Relaxed structures: HgCdC4N4S4

A uniaxial stress strained HgCdC4N4S4 along [100]. Positive strain is tensile. The atoms and the rest of the lattice relaxed, so that the only stress is the imposed one.

HgCdC4N4S4 (I-4), relaxed in LDA (VASP):
{"group": "I-4", "cell": {"a": 11.312, "c": 3.912}, "sites": [["C", "8g", 0.0919, 0.2603, 0.1508], ["Cd", "2d", 0, 0.5, 0.75], ["Hg", "2a", 0, 0, 0], ["N", "8g", 0.0563, 0.3487, 0.0336], ["S", "8g", 0.1386, 0.8581, 0.6819]]}

HgCdC4N4S4 (I-4), -3% uniaxial strain along [100], relaxed in r2SCAN (our DFT code) (doubtful: two programs disagree under PBEsol):
{"group": "C2", "cell": {"a": 16.231, "b": 4.329, "c": 11.277, "beta": 133.94}, "sites": [["C", "4c", 0.0847, 0.8633, 0.8186], ["C", "4c", 0.2386, 0.6346, 0.6535], ["Cd", "2b", 0, 0.2771, 0.5], ["Hg", "2a", 0, 0.9901, 0], ["N", "4c", 0.0531, 0.985, 0.7008], ["N", "4c", 0.1527, 0.5243, 0.5986], ["S", "4c", 0.1299, 0.6876, 0.9833], ["S", "4c", 0.143, 0.2966, 0.2747]]}

HgCdC4N4S4 (I-4), -3% uniaxial strain along [100], relaxed in PBEsol (our DFT code) (doubtful: two programs disagree under PBEsol):
{"group": "C2", "cell": {"a": 16.026, "b": 4.675, "c": 11.176, "beta": 134.21}, "sites": [["C", "4c", 0.0784, 0.1273, 0.3447], ["C", "4c", 0.2367, 0.3727, 0.8143], ["Cd", "2b", 0, 0.7335, 0.5], ["Hg", "2a", 0, 0.0127, 0], ["N", "4c", 0.0517, 0.9983, 0.4036], ["N", "4c", 0.1497, 0.4879, 0.7009], ["S", "4c", 0.1171, 0.3133, 0.2652], ["S", "4c", 0.1445, 0.7025, 0.0271]]}

HgCdC4N4S4 (I-4), -3% uniaxial strain along [100], relaxed in LDA (CP2K):
{"group": "C2", "cell": {"a": 15.702, "b": 3.917, "c": 10.999, "beta": 132.82}, "sites": [["C", "4c", 0.0918, 0.8448, 0.8248], ["C", "4c", 0.2469, 0.6492, 0.6527], ["Cd", "2b", 0, 0.2969, 0.5], ["Hg", "2a", 0, 0.994, 0], ["N", "4c", 0.0527, 0.9541, 0.6962], ["N", "4c", 0.1589, 0.5266, 0.5982], ["S", "4c", 0.1318, 0.3206, 0.2743], ["S", "4c", 0.1439, 0.6843, 0.0002]]}

HgCdC4N4S4 (I-4), -1.5% uniaxial strain along [100], relaxed in r2SCAN (our DFT code) (doubtful: two programs disagree under PBEsol):
{"group": "C2", "cell": {"a": 16.336, "b": 4.28, "c": 11.452, "beta": 134.49}, "sites": [["C", "4c", 0.0839, 0.136, 0.3485], ["C", "4c", 0.2375, 0.365, 0.8218], ["Cd", "2b", 0, 0.736, 0.5], ["Hg", "2a", 0, 0.0048, 0], ["N", "4c", 0.0524, 0.0177, 0.403], ["N", "4c", 0.1518, 0.4776, 0.7047], ["S", "4c", 0.1296, 0.3081, 0.2755], ["S", "4c", 0.1443, 0.7001, 0.0135]]}

HgCdC4N4S4 (I-4), -1.5% uniaxial strain along [100], relaxed in PBEsol (VASP) (doubtful: two programs disagree under PBEsol):
{"group": "C2", "cell": {"a": 16.162, "b": 4.485, "c": 11.356, "beta": 134.55}, "sites": [["C", "4c", 0.0795, 0.8678, 0.8154], ["C", "4c", 0.2374, 0.6317, 0.658], ["Cd", "2b", 0, 0.2586, 0.5], ["Hg", "2a", 0, 0.9956, 0], ["N", "4c", 0.0507, 0.9919, 0.7002], ["N", "4c", 0.1506, 0.5135, 0.5998], ["S", "4c", 0.121, 0.6885, 0.9749], ["S", "4c", 0.1446, 0.3045, 0.2661]]}

HgCdC4N4S4 (I-4), -1.5% uniaxial strain along [100], relaxed in LDA (CP2K):
{"group": "C2", "cell": {"a": 15.965, "b": 3.925, "c": 11.168, "beta": 134.35}, "sites": [["C", "4c", 0.0919, 0.847, 0.8297], ["C", "4c", 0.2423, 0.651, 0.6493], ["Cd", "2b", 0, 0.2739, 0.5], ["Hg", "2a", 0, 0.993, 0], ["N", "4c", 0.0554, 0.9643, 0.7041], ["N", "4c", 0.1539, 0.5371, 0.5965], ["S", "4c", 0.1362, 0.3138, 0.2793], ["S", "4c", 0.1418, 0.6783, 0.0024]]}

HgCdC4N4S4 (I-4), +1.5% uniaxial strain along [100], relaxed in r2SCAN (our DFT code) (doubtful: two programs disagree under PBEsol):
{"group": "C2", "cell": {"a": 16.525, "b": 4.206, "c": 11.579, "beta": 134.43}, "sites": [["C", "4c", 0.081, 0.8649, 0.346], ["C", "4c", 0.2377, 0.6336, 0.8193], ["Cd", "2b", 0, 0.2675, 0.5], ["Hg", "2a", 0, 0.9947, 0], ["N", "4c", 0.0492, 0.982, 0.3995], ["N", "4c", 0.1527, 0.5219, 0.7028], ["S", "4c", 0.1276, 0.6931, 0.2749], ["S", "4c", 0.1455, 0.2985, 0.0168]]}

HgCdC4N4S4 (I-4), +1.5% uniaxial strain along [100], relaxed in PBEsol (our DFT code) (doubtful: two programs disagree under PBEsol):
{"group": "C2", "cell": {"a": 16.403, "b": 4.45, "c": 11.538, "beta": 134.53}, "sites": [["C", "4c", 0.0721, 0.1294, 0.8073], ["C", "4c", 0.2365, 0.3714, 0.6643], ["Cd", "2b", 0, 0.742, 0.5], ["Hg", "2a", 0, 0.0027, 0], ["N", "4c", 0.0441, 0.0066, 0.694], ["N", "4c", 0.151, 0.4897, 0.6064], ["S", "4c", 0.1137, 0.3108, 0.9653], ["S", "4c", 0.1472, 0.6948, 0.2611]]}

HgCdC4N4S4 (I-4), +1.5% uniaxial strain along [100], relaxed in LDA (CP2K):
{"group": "C2", "cell": {"a": 16.097, "b": 3.887, "c": 11.268, "beta": 134.36}, "sites": [["C", "4c", 0.0905, 0.8488, 0.3525], ["C", "4c", 0.2417, 0.6493, 0.8332], ["Cd", "2b", 0, 0.2731, 0.5], ["Hg", "2a", 0, 0.9935, 0], ["N", "4c", 0.0548, 0.9659, 0.4057], ["N", "4c", 0.1536, 0.5369, 0.7101], ["S", "4c", 0.1376, 0.3118, 0.996], ["S", "4c", 0.14, 0.6791, 0.2801]]}

HgCdC4N4S4 (I-4), +3% uniaxial strain along [100], relaxed in r2SCAN (our DFT code) (doubtful: two programs disagree under PBEsol):
{"group": "C2", "cell": {"a": 16.628, "b": 4.175, "c": 11.542, "beta": 133.93}, "sites": [["C", "4c", 0.0785, 0.8646, 0.345], ["C", "4c", 0.2388, 0.6319, 0.819], ["Cd", "2b", 0, 0.2849, 0.5], ["Hg", "2a", 0, 0.9917, 0], ["N", "4c", 0.0464, 0.9831, 0.3982], ["N", "4c", 0.1545, 0.5225, 0.7033], ["S", "4c", 0.1252, 0.6906, 0.2742], ["S", "4c", 0.1455, 0.2941, 0.0175]]}

HgCdC4N4S4 (I-4), +3% uniaxial strain along [100], relaxed in PBEsol (our DFT code) (doubtful: two programs disagree under PBEsol):
{"group": "C2", "cell": {"a": 16.534, "b": 4.402, "c": 11.562, "beta": 134.13}, "sites": [["C", "4c", 0.0686, 0.1297, 0.8029], ["C", "4c", 0.237, 0.3719, 0.6681], ["Cd", "2b", 0, 0.7326, 0.5], ["Hg", "2a", 0, 0.0064, 0], ["N", "4c", 0.04, 0.0048, 0.6897], ["N", "4c", 0.152, 0.487, 0.6112], ["S", "4c", 0.1108, 0.3141, 0.9606], ["S", "4c", 0.1477, 0.698, 0.2594]]}

HgCdC4N4S4 (I-4), +3% uniaxial strain along [100], relaxed in LDA (VASP):
{"group": "C2", "cell": {"a": 16.134, "b": 3.866, "c": 11.206, "beta": 133.77}, "sites": [["C", "4c", 0.0887, 0.1507, 0.8248], ["C", "4c", 0.2423, 0.3534, 0.652], ["Cd", "2b", 0, 0.7115, 0.5], ["Hg", "2a", 0, 0.0084, 0], ["N", "4c", 0.0529, 0.0307, 0.7005], ["N", "4c", 0.1549, 0.4656, 0.599], ["S", "4c", 0.1381, 0.6909, 0.2788], ["S", "4c", 0.1382, 0.3238, 0.9959]]}

HgCdC4N4S4 (I-4), +3% uniaxial strain along [100], other dimensions held, relaxed in r2SCAN (our DFT code) (doubtful: two programs disagree under PBEsol):
{"group": "C2", "cell": {"a": 16.69, "b": 4.24, "c": 11.626, "beta": 134.15}, "sites": [["C", "4c", 0.076, 0.8679, 0.3421], ["C", "4c", 0.2377, 0.6296, 0.8149], ["Cd", "2b", 0, 0.2758, 0.5], ["Hg", "2a", 0, 0.9935, 0], ["N", "4c", 0.0446, 0.9863, 0.3953], ["N", "4c", 0.1537, 0.5194, 0.6998], ["S", "4c", 0.1219, 0.6932, 0.2717], ["S", "4c", 0.1472, 0.2941, 0.0231]]}

HgCdC4N4S4 (I-4), +3% uniaxial strain along [100], other dimensions held, relaxed in PBEsol (our DFT code) (doubtful: two programs disagree under PBEsol):
{"group": "C2", "cell": {"a": 16.54, "b": 4.511, "c": 11.521, "beta": 134.15}, "sites": [["C", "4c", 0.0663, 0.8731, 0.3324], ["C", "4c", 0.2364, 0.6256, 0.8027], ["Cd", "2b", 0, 0.2688, 0.5], ["Hg", "2a", 0, 0.9913, 0], ["N", "4c", 0.0387, 0.0005, 0.3889], ["N", "4c", 0.1517, 0.5116, 0.6904], ["S", "4c", 0.1071, 0.6859, 0.2583], ["S", "4c", 0.1488, 0.2983, 0.0403]]}

HgCdC4N4S4 (I-4), +3% uniaxial strain along [100], other dimensions held, relaxed in LDA (CP2K):
{"group": "C2", "cell": {"a": 16.276, "b": 3.909, "c": 11.338, "beta": 134.15}, "sites": [["C", "4c", 0.0861, 0.8519, 0.3499], ["C", "4c", 0.2419, 0.6444, 0.8301], ["Cd", "2b", 0, 0.2841, 0.5], ["Hg", "2a", 0, 0.9944, 0], ["N", "4c", 0.0511, 0.9672, 0.4036], ["N", "4c", 0.155, 0.5294, 0.7098], ["S", "4c", 0.1348, 0.6816, 0.2776], ["S", "4c", 0.1393, 0.3113, 0.0025]]}
